Relaxed structures: FeCo5Pt6

Biaxial strain was applied to FeCo5Pt6 in the (001) plane. Positive strain is tensile. Indices refer to the conventional cell of the ordered crystal (Cmmm). On the tetragonal axes of the simpler crystal in which Fe and Co aren't told apart, (001) is of the type {100}. The atoms and the rest of the lattice relaxed, so that the only stress is the imposed one.

FeCo5Pt6 (Cmmm), -1.5% biaxial strain in the (001) plane, spin-polarized, relaxed in PBE (VASP):
{"group": "Cmmm", "cell": {"a": 5.318, "b": 22.075, "c": 2.722}, "sites": [["Co", "2a", 0, 0, 0], ["Co", "4i", 0, 0.1674, 0], ["Co", "4i", 0, 0.3333, 0], ["Fe", "2b", 0, 0.5, 0], ["Pt", "4f", 0.25, 0.25, 0.5], ["Pt", "8q", 0.249, 0.0838, 0.5]]}

FeCo5Pt6 (Cmmm), +1.5% biaxial strain in the (001) plane, spin-polarized, relaxed in PBE (VASP):
{"group": "Cmmm", "cell": {"a": 5.48, "b": 22.747, "c": 2.67}, "sites": [["Co", "2a", 0, 0, 0], ["Co", "4i", 0, 0.1675, 0], ["Co", "4i", 0, 0.3334, 0], ["Fe", "2b", 0, 0.5, 0], ["Pt", "4f", 0.25, 0.25, 0.5], ["Pt", "8q", 0.2489, 0.084, 0.5]]}

FeCo5Pt6 (Cmmm), +3% biaxial strain in the (001) plane, spin-polarized, relaxed in PBE (VASP):
{"group": "Cmmm", "cell": {"a": 5.561, "b": 23.083, "c": 2.652}, "sites": [["Co", "2a", 0, 0, 0], ["Co", "4i", 0, 0.1675, 0], ["Co", "4i", 0, 0.3334, 0], ["Fe", "2b", 0, 0.5, 0], ["Pt", "4f", 0.25, 0.25, 0.5], ["Pt", "8q", 0.2488, 0.084, 0.5]]}

FeCo5Pt6 (Cmmm), +3% biaxial strain in the (001) plane, other dimensions held, spin-polarized, relaxed in PBE (VASP):
{"group": "Cmmm", "cell": {"a": 5.561, "b": 23.083, "c": 2.693}, "sites": [["Co", "2a", 0, 0, 0], ["Co", "4i", 0, 0.1675, 0], ["Co", "4i", 0, 0.3334, 0], ["Fe", "2b", 0, 0.5, 0], ["Pt", "4f", 0.25, 0.25, 0.5], ["Pt", "8q", 0.2488, 0.084, 0.5]]}
